Relaxed structures: TiCu9In2

In TiCu9In2, one In atom in 8 was replaced by Ge or Pb. All runs used one cell of 48 atoms, in which the atoms and the lattice relaxed.

TiCu9In2 (R-3m), relaxed in r2SCAN:
{"group": "R-3m", "cell": {"a": 4.864, "c": 24.167}, "sites": [["Cu", "3b", 0, 0, 0.5], ["Cu", "6c", 0, 0, 0.3336], ["Cu", "18h", 0.0025, 0.5013, 0.9175], ["In", "6c", 0, 0, 0.1374], ["Ti", "3a", 0, 0, 0]]}

TiCu9In2 (R-3m), relaxed in PBEsol:
{"group": "R-3m", "cell": {"a": 4.841, "c": 24.094}, "sites": [["Cu", "3b", 0, 0, 0.5], ["Cu", "6c", 0, 0, 0.3336], ["Cu", "18h", 0.0024, 0.5012, 0.9175], ["In", "6c", 0, 0, 0.1374], ["Ti", "3a", 0, 0, 0]]}

TiCu9In2 (R-3m), relaxed in r2SCAN+rVV10:
{"group": "R-3m", "cell": {"a": 4.845, "c": 24.043}, "sites": [["Cu", "3b", 0, 0, 0.5], ["Cu", "6c", 0, 0, 0.3337], ["Cu", "18h", 0.0027, 0.5013, 0.9174], ["In", "6c", 0, 0, 0.1377], ["Ti", "3a", 0, 0, 0]]}

TiCu9In2 (R-3m), relaxed in HSE06:
{"group": "R-3m", "cell": {"a": 4.917, "c": 24.415}, "sites": [["Cu", "3b", 0, 0, 0.5], ["Cu", "6c", 0, 0, 0.3337], ["Cu", "18h", 0.0028, 0.5014, 0.9174], ["In", "6c", 0, 0, 0.1367], ["Ti", "3a", 0, 0, 0]]}

Ge substituting for In in TiCu9In2 (R-3m), 1 in 8, relaxed in r2SCAN:
{"group": "R3m", "cell": {"a": 9.732, "c": 24.117}, "sites": [["Cu", "3a", 0, 0, 0.3328], ["Cu", "3a", 0, 0, 0.499], ["Cu", "3a", 0, 0, 0.664], ["Cu", "9b", 0.0051, 0.5026, 0.4981], ["Cu", "9b", 0.083, 0.166, 0.7455], ["Cu", "9b", 0.0842, 0.1683, 0.5828], ["Cu", "9b", 0.1651, 0.0826, 0.249], ["Cu", "9b", 0.1675, 0.0837, 0.4158], ["Cu", "9b", 0.1679, 0.3358, 0.9989], ["Cu", "9b", 0.1688, 0.3376, 0.6653], ["Cu", "18c", 0.0014, 0.2514, 0.0819], ["Cu", "18c", 0.0823, 0.4149, 0.5824], ["Ge", "3a", 0, 0, 0.8923], ["In", "3a", 0, 0, 0.1388], ["In", "9b", 0.1674, 0.3348, 0.195], ["In", "9b", 0.1719, 0.3438, 0.472], ["Ti", "3a", 0, 0, 0.0106], ["Ti", "9b", 0.1683, 0.3365, 0.3367]]}

Ge substituting for In in TiCu9In2 (R-3m), 1 in 8, relaxed in PBEsol:
{"group": "R3m", "cell": {"a": 9.678, "c": 24.036}, "sites": [["Cu", "3a", 0, 0, 0.3356], ["Cu", "3a", 0, 0, 0.5008], ["Cu", "3a", 0, 0, 0.6671], ["Cu", "9b", 0.0019, 0.501, 0.3343], ["Cu", "9b", 0.0037, 0.5018, 0.6678], ["Cu", "9b", 0.0827, 0.1653, 0.7508], ["Cu", "9b", 0.0838, 0.1675, 0.5841], ["Cu", "9b", 0.1658, 0.0829, 0.2539], ["Cu", "9b", 0.1684, 0.0842, 0.4171], ["Cu", "9b", 0.1694, 0.3388, 0.8349], ["Cu", "18c", 0.0008, 0.2509, 0.084], ["Cu", "18c", 0.0835, 0.4155, 0.5846], ["Ge", "3a", 0, 0, 0.1156], ["In", "3a", 0, 0, 0.8616], ["In", "9b", 0.0009, 0.5005, 0.1381], ["In", "9b", 0.0095, 0.5047, 0.8612], ["Ti", "3a", 0, 0, 0.9921], ["Ti", "9b", 0.0028, 0.5014, 0.9964]]}

Ge substituting for In in TiCu9In2 (R-3m), 1 in 8, relaxed in HSE06:
{"group": "R3m", "cell": {"a": 9.835, "c": 24.345}, "sites": [["Cu", "3a", 0, 0, 0.3358], ["Cu", "3a", 0, 0, 0.5008], ["Cu", "3a", 0, 0, 0.6669], ["Cu", "9b", 0.0022, 0.5011, 0.3343], ["Cu", "9b", 0.004, 0.502, 0.6675], ["Cu", "9b", 0.0826, 0.1651, 0.7509], ["Cu", "9b", 0.0838, 0.1675, 0.584], ["Cu", "9b", 0.1659, 0.0829, 0.2541], ["Cu", "9b", 0.1685, 0.0842, 0.4171], ["Cu", "9b", 0.1697, 0.3394, 0.8348], ["Cu", "18c", 0.0011, 0.2515, 0.084], ["Cu", "18c", 0.0832, 0.4149, 0.5843], ["Ge", "3a", 0, 0, 0.1111], ["In", "3a", 0, 0, 0.8631], ["In", "9b", 0.0005, 0.5002, 0.1375], ["In", "9b", 0.0084, 0.5042, 0.8616], ["Ti", "3a", 0, 0, 0.9948], ["Ti", "9b", 0.0047, 0.5024, 0.9974]]}

Pb substituting for In in TiCu9In2 (R-3m), 1 in 8, relaxed in r2SCAN:
{"group": "R3m", "cell": {"a": 9.752, "c": 24.239}, "sites": [["Cu", "3a", 0, 0, 0.3333], ["Cu", "3a", 0, 0, 0.4997], ["Cu", "3a", 0, 0, 0.6662], ["Cu", "9b", 0.001, 0.5005, 0.6663], ["Cu", "9b", 0.083, 0.1661, 0.7482], ["Cu", "9b", 0.0836, 0.1672, 0.5842], ["Cu", "9b", 0.1648, 0.0824, 0.2507], ["Cu", "9b", 0.1676, 0.3352, 0.6667], ["Cu", "9b", 0.1678, 0.0839, 0.4151], ["Cu", "9b", 0.168, 0.336, 0.8331], ["Cu", "18c", 0.0013, 0.2503, 0.0824], ["Cu", "18c", 0.0784, 0.4107, 0.5845], ["In", "3a", 0, 0, 0.1394], ["In", "9b", 0.0019, 0.5009, 0.1355], ["In", "9b", 0.1675, 0.335, 0.1951], ["Pb", "3a", 0, 0, 0.8656], ["Ti", "3a", 0, 0, 0.0119], ["Ti", "9b", 0.1672, 0.3345, 0.3325]]}

Pb substituting for In in TiCu9In2 (R-3m), 1 in 8, relaxed in PBEsol:
{"group": "R3m", "cell": {"a": 9.707, "c": 24.143}, "sites": [["Cu", "3a", 0, 0, 0.3338], ["Cu", "3a", 0, 0, 0.5004], ["Cu", "3a", 0, 0, 0.6668], ["Cu", "9b", 0.0014, 0.5007, 0.6667], ["Cu", "9b", 0.0032, 0.5016, 0.5003], ["Cu", "9b", 0.0824, 0.1648, 0.7494], ["Cu", "9b", 0.0839, 0.1678, 0.5848], ["Cu", "9b", 0.1661, 0.083, 0.2516], ["Cu", "9b", 0.1671, 0.3342, 0.6671], ["Cu", "9b", 0.1672, 0.0836, 0.416], ["Cu", "18c", 0.001, 0.2556, 0.0822], ["Cu", "18c", 0.0843, 0.4164, 0.5843], ["In", "3a", 0, 0, 0.861], ["In", "9b", 0.0014, 0.5007, 0.1381], ["In", "9b", 0.1676, 0.3353, 0.1976], ["Pb", "3a", 0, 0, 0.135], ["Ti", "3a", 0, 0, 0.9894], ["Ti", "9b", 0.001, 0.5005, 0.0001]]}

Pb substituting for In in TiCu9In2 (R-3m), 1 in 8, relaxed in r2SCAN+rVV10:
{"group": "R3m", "cell": {"a": 9.715, "c": 24.099}, "sites": [["Cu", "3a", 0, 0, 0.3339], ["Cu", "3a", 0, 0, 0.5004], ["Cu", "3a", 0, 0, 0.6667], ["Cu", "9b", 0.0016, 0.5008, 0.6666], ["Cu", "9b", 0.0028, 0.5014, 0.5003], ["Cu", "9b", 0.0823, 0.1647, 0.7494], ["Cu", "9b", 0.0839, 0.1679, 0.5848], ["Cu", "9b", 0.1659, 0.083, 0.2516], ["Cu", "9b", 0.1672, 0.3343, 0.6671], ["Cu", "9b", 0.1673, 0.0836, 0.4161], ["Cu", "18c", 0.0012, 0.2558, 0.0823], ["Cu", "18c", 0.0843, 0.4162, 0.5841], ["In", "3a", 0, 0, 0.8607], ["In", "9b", 0.0013, 0.5007, 0.1384], ["In", "9b", 0.1677, 0.3354, 0.1974], ["Pb", "3a", 0, 0, 0.1348], ["Ti", "3a", 0, 0, 0.9894], ["Ti", "9b", 0.0009, 0.5005, 0.0004]]}

Pb substituting for In in TiCu9In2 (R-3m), 1 in 8, relaxed in HSE06:
{"group": "R3m", "cell": {"a": 9.854, "c": 24.491}, "sites": [["Cu", "3a", 0, 0, 0.3338], ["Cu", "3a", 0, 0, 0.5003], ["Cu", "3a", 0, 0, 0.6665], ["Cu", "9b", 0.0011, 0.5006, 0.6663], ["Cu", "9b", 0.0037, 0.5018, 0.5001], ["Cu", "9b", 0.0824, 0.1647, 0.7492], ["Cu", "9b", 0.084, 0.1679, 0.5847], ["Cu", "9b", 0.1659, 0.083, 0.2514], ["Cu", "9b", 0.167, 0.334, 0.667], ["Cu", "9b", 0.1674, 0.0837, 0.4159], ["Cu", "18c", 0.0011, 0.255, 0.0821], ["Cu", "18c", 0.0843, 0.4163, 0.5842], ["In", "3a", 0, 0, 0.8623], ["In", "9b", 0.0009, 0.5005, 0.1373], ["In", "9b", 0.1679, 0.3358, 0.1982], ["Pb", "3a", 0, 0, 0.1355], ["Ti", "3a", 0, 0, 0.992], ["Ti", "9b", 0.0016, 0.5008, 0.0005]]}
